Relaxed structures: LiZnCl3

One point defect at a time was put into LiZnCl3: Zn vacancy; Cl interstitial; Xe interstitial. The perfect cell has 30 atoms. Its lattice was held, and the atoms relaxed.

LiZnCl3 (C2/m), relaxed in r2SCAN+D3(BJ) (our DFT code):
{"group": "C2/m", "cell": {"a": 12.406, "b": 3.623, "c": 9.876, "beta": 93.51}, "sites": [["Cl", "4i", 0.1026, 0.5, 0.2464], ["Cl", "4i", 0.1357, 0, 0.9166], ["Cl", "4i", 0.1515, 0.5, 0.5881], ["Li", "4i", 0.1524, 0, 0.4002], ["Zn", "4i", 0.0775, 0.5, 0.796]]}

LiZnCl3 (C2/m), relaxed in rVV10 (our DFT code):
{"group": "C2/m", "cell": {"a": 12.445, "b": 3.658, "c": 9.884, "beta": 93.57}, "sites": [["Cl", "4i", 0.1056, 0.5, 0.2436], ["Cl", "4i", 0.1369, 0, 0.9213], ["Cl", "4i", 0.1504, 0.5, 0.5864], ["Li", "4i", 0.1537, 0, 0.3977], ["Zn", "4i", 0.0767, 0.5, 0.7983]]}

LiZnCl3 (C2/m), relaxed in LDA (SIESTA):
{"group": "C2/m", "cell": {"a": 11.911, "b": 3.568, "c": 9.586, "beta": 93.0}, "sites": [["Cl", "4i", 0.1134, 0.5, 0.2373], ["Cl", "4i", 0.137, 0, 0.927], ["Cl", "4i", 0.1465, 0.5, 0.585], ["Li", "4i", 0.149, 0, 0.4005], ["Zn", "4i", 0.0737, 0.5, 0.8022]]}

A neutral Zn vacancy in LiZnCl3 (C2/m), 30-atom cell, spin-polarized, relaxed in r2SCAN+D3(BJ) (our DFT code):
29
Lattice="6.2028 -5.4345 0.0059 -6.2028 -5.4345 -0.0059 0.6142 0 -9.8568" pbc="T T T"
Cl -1.099 -7.22 -9
Cl 5.111 -5.435 -8.952
Cl -1.099 -3.649 -9
Cl 0.695 -5.435 -8.433
Zn -0.469 -9.015 -7.791
Zn -0.469 -1.854 -7.791
Cl 1.751 -8.933 -7.402
Cl 1.751 -1.936 -7.402
Li -3.618 -5.435 -6.112
Cl -1.563 -9.074 -5.788
Cl -1.563 -1.795 -5.788
Li 2.246 -7.416 -5.629
Cl -1.371 -5.435 -5.626
Li 2.246 -3.453 -5.629
Cl 2.075 -5.435 -4.159
Cl 2.167 -9.128 -4.006
Li 4.598 -5.435 -3.969
Cl 2.167 -1.741 -4.006
Li -1.596 -7.075 -3.94
Li -1.596 -3.794 -3.94
Cl -1.096 -9.03 -2.454
Cl -1.096 -1.839 -2.454
Cl -1.081 -5.435 -2.221
Zn 1.087 -9.075 -1.983
Zn 1.13 -5.435 -1.994
Zn 1.087 -1.794 -1.983
Cl 1.893 -7.261 -0.889
Cl 1.893 -3.608 -0.889
Cl -4.507 -5.435 -0.751

A neutral Zn vacancy in LiZnCl3 (C2/m), 30-atom cell, spin-polarized, relaxed in rVV10 (our DFT code):
29
Lattice="6.2226 -5.4875 0.0029 -6.2226 -5.4875 -0.0029 0.6209 0 -9.8641" pbc="T T T"
Cl -1.122 -7.282 -9.028
Cl 5.118 -5.488 -9.013
Cl -1.122 -3.693 -9.028
Cl 0.753 -5.488 -8.416
Zn -0.467 -9.104 -7.819
Zn -0.467 -1.871 -7.819
Cl 1.794 -9.013 -7.442
Cl 1.794 -1.962 -7.442
Li -3.583 -5.488 -6.21
Cl -1.557 -9.167 -5.774
Cl -1.557 -1.808 -5.774
Li 2.254 -7.484 -5.647
Cl -1.355 -5.488 -5.626
Li 2.254 -3.491 -5.647
Cl 2.079 -5.488 -4.184
Cl 2.162 -9.22 -4.027
Li 4.605 -5.488 -3.953
Cl 2.162 -1.755 -4.027
Li -1.616 -7.139 -3.933
Li -1.616 -3.837 -3.933
Cl -1.135 -9.113 -2.428
Cl -1.135 -1.862 -2.428
Cl -1.111 -5.488 -2.199
Zn 1.083 -9.162 -1.964
Zn 1.131 -5.488 -1.97
Zn 1.083 -1.813 -1.964
Cl 1.924 -7.333 -0.843
Cl 1.924 -3.642 -0.843
Cl -4.507 -5.488 -0.703

A neutral Cl interstitial in LiZnCl3 (C2/m), 30-atom cell, spin-polarized, relaxed in r2SCAN+D3(BJ) (our DFT code) (doubtful: the result may have an error that comes from the set-up or the analysis):
31
Lattice="6.2028 -5.4345 0.0059 -6.2028 -5.4345 -0.0059 0.6142 0 -9.8568" pbc="T T T"
Cl -1.155 -7.232 -9.225
Cl -1.259 -3.701 -9.182
Cl 4.913 -5.433 -9.057
Zn -0.559 -1.875 -8.078
Zn -0.599 -9.021 -7.927
Zn -0.655 -5.477 -7.906
Cl 1.599 -9.074 -7.47
Cl 1.595 -1.896 -7.547
Cl 1.542 -5.482 -7.392
Cl -1.833 -8.635 -6.077
Li -4.184 -5.546 -5.998
Cl -1.704 -2.095 -6.014
Li 2.024 -7.292 -5.901
Cl -1.731 -5.36 -5.886
Li 2.083 -3.653 -5.938
Cl 5.986 -5.629 -5.062
Cl 2.054 -9.075 -4.037
Li -1.673 -7.303 -4.042
Cl 2.099 -5.537 -4.04
Li -1.75 -3.742 -3.956
Cl 2.184 -2.039 -3.97
Li 4.362 -5.502 -3.392
Cl -1.185 -5.529 -2.509
Cl -1.192 -8.998 -2.372
Cl -1.213 -2.038 -2.348
Zn 1.019 -9.113 -1.992
Zn 0.996 -5.516 -2.005
Zn 1.023 -1.93 -2.032
Cl 1.68 -7.305 -0.805
Cl -4.606 -5.526 -0.843
Cl 1.631 -3.73 -0.784

A neutral Cl interstitial in LiZnCl3 (C2/m), 30-atom cell, spin-polarized, relaxed in rVV10 (our DFT code) (doubtful: the result may have an error that comes from the set-up or the analysis):
31
Lattice="6.2226 -5.4875 0.0029 -6.2226 -5.4875 -0.0029 0.6209 0 -9.8641" pbc="T T T"
Cl -1.218 -7.304 -9.251
Cl -1.311 -3.725 -9.212
Cl 4.932 -5.489 -9.121
Zn -0.602 -1.891 -8.053
Zn -0.622 -9.112 -7.942
Zn -0.648 -5.521 -7.942
Cl 1.615 -1.959 -7.603
Cl 1.633 -9.1 -7.548
Cl 1.575 -5.521 -7.423
Li -4.115 -5.575 -6.284
Cl -1.844 -8.822 -6.029
Li 2.082 -7.336 -5.95
Cl -1.75 -5.438 -5.88
Li 2.064 -3.693 -5.939
Cl -1.683 -2.022 -5.942
Cl 6.333 -5.572 -4.978
Cl 2.103 -5.637 -4.05
Cl 2.026 -9.104 -4.013
Li -1.702 -7.398 -3.995
Li -1.752 -3.763 -3.964
Cl 2.196 -2.217 -3.921
Li 4.436 -5.527 -3.559
Cl -1.226 -5.577 -2.503
Cl -1.277 -2.013 -2.365
Cl -1.259 -9.119 -2.323
Zn 0.995 -5.573 -1.986
Zn 0.985 -1.974 -1.994
Zn 0.97 -9.203 -1.906
Cl -4.591 -5.599 -0.804
Cl 1.668 -7.372 -0.728
Cl 1.584 -3.785 -0.692

A neutral Xe interstitial in LiZnCl3 (C2/m), 30-atom cell, relaxed in r2SCAN+D3(BJ) (our DFT code):
31
Lattice="6.2028 -5.4345 0.0059 -6.2028 -5.4345 -0.0059 0.6142 0 -9.8568" pbc="T T T"
Cl -1.084 -7.196 -9.384
Cl -1.084 -3.787 -9.384
Cl 5.091 -5.492 -9.259
Zn -0.589 -9.007 -8.134
Zn -0.589 -1.976 -8.134
Zn -0.489 -5.492 -8.02
Cl 1.603 -8.962 -7.669
Cl 1.603 -2.022 -7.669
Cl 1.65 -5.492 -7.357
Li -3.819 -5.492 -6.761
Cl -1.825 -8.729 -6.286
Cl -1.825 -2.254 -6.286
Cl -1.608 -5.492 -6.018
Li 2.151 -7.283 -5.862
Li 2.151 -3.7 -5.862
Xe 6.378 -5.492 -4.979
Li -1.495 -7.368 -4.188
Li -1.495 -3.616 -4.188
Cl 2.436 -8.801 -3.893
Cl 2.42 -5.492 -3.923
Cl 2.436 -2.183 -3.893
Cl -1.062 -5.492 -2.711
Cl -0.934 -8.932 -2.37
Cl -0.934 -2.052 -2.37
Zn 1.049 -5.492 -2.089
Zn 1.284 -9.047 -1.975
Li 4.084 -5.492 -2.017
Zn 1.284 -1.936 -1.975
Cl 1.809 -7.191 -0.765
Cl -4.42 -5.492 -0.833
Cl 1.809 -3.792 -0.765

A neutral Xe interstitial in LiZnCl3 (C2/m), 30-atom cell, relaxed in rVV10 (our DFT code):
31
Lattice="6.2226 -5.4875 0.0029 -6.2226 -5.4875 -0.0029 0.6209 0 -9.8641" pbc="T T T"
Cl -1.094 -7.268 -9.432
Cl -1.094 -3.823 -9.432
Cl 5.096 -5.545 -9.313
Zn -0.579 -9.097 -8.159
Zn -0.579 -1.993 -8.159
Zn -0.47 -5.545 -8.05
Cl 1.645 -9.051 -7.684
Cl 1.645 -2.039 -7.684
Cl 1.701 -5.545 -7.379
Li -3.804 -5.545 -6.782
Cl -1.818 -8.804 -6.274
Cl -1.818 -2.287 -6.274
Cl -1.596 -5.545 -6.006
Li 2.165 -7.354 -5.883
Li 2.165 -3.737 -5.883
Xe 6.405 -5.545 -4.984
Li -1.502 -7.428 -4.177
Li -1.502 -3.663 -4.177
Cl 2.44 -8.874 -3.903
Cl 2.413 -5.545 -3.93
Cl 2.44 -2.217 -3.903
Cl -1.111 -5.545 -2.685
Cl -0.964 -9.013 -2.374
Cl -0.964 -2.077 -2.374
Zn 1.031 -5.545 -2.054
Li 4.114 -5.545 -2.092
Zn 1.284 -9.134 -1.951
Zn 1.284 -1.956 -1.951
Cl -4.433 -5.545 -0.777
Cl 1.805 -7.265 -0.705
Cl 1.805 -3.826 -0.705
